Relaxed structures: NaAg4Cl5

In NaAg4Cl5, a fraction x of the Na atoms was replaced by Li. Every composition used one cell of 20 atoms with 2 of these sites, and the atoms and the lattice relaxed.

NaAg4Cl5 (P-1), relaxed in PBE (VASP):
{"group": "P-1", "cell": {"a": 4.003, "b": 6.865, "c": 8.876, "alpha": 97.43, "beta": 103.03, "gamma": 106.95}, "sites": [["Ag", "2i", 0.0973, 0.8956, 0.2986], ["Ag", "2i", 0.2998, 0.7018, 0.8979], ["Cl", "1a", 0, 0, 0], ["Cl", "2i", 0.2035, 0.8052, 0.6018], ["Cl", "2i", 0.3984, 0.6003, 0.1963], ["Na", "1h", 0.5, 0.5, 0.5]]}

LiAg4Cl5 (P-1), relaxed in PBE (VASP):
{"group": "P-1", "cell": {"a": 3.891, "b": 6.791, "c": 8.776, "alpha": 97.17, "beta": 102.8, "gamma": 106.65}, "sites": [["Ag", "2i", 0.1086, 0.9116, 0.3053], ["Ag", "2i", 0.297, 0.6933, 0.901], ["Cl", "1a", 0, 0, 0], ["Cl", "2i", 0.1844, 0.7772, 0.5917], ["Cl", "2i", 0.4066, 0.6021, 0.2107], ["Li", "1h", 0.5, 0.5, 0.5]]}
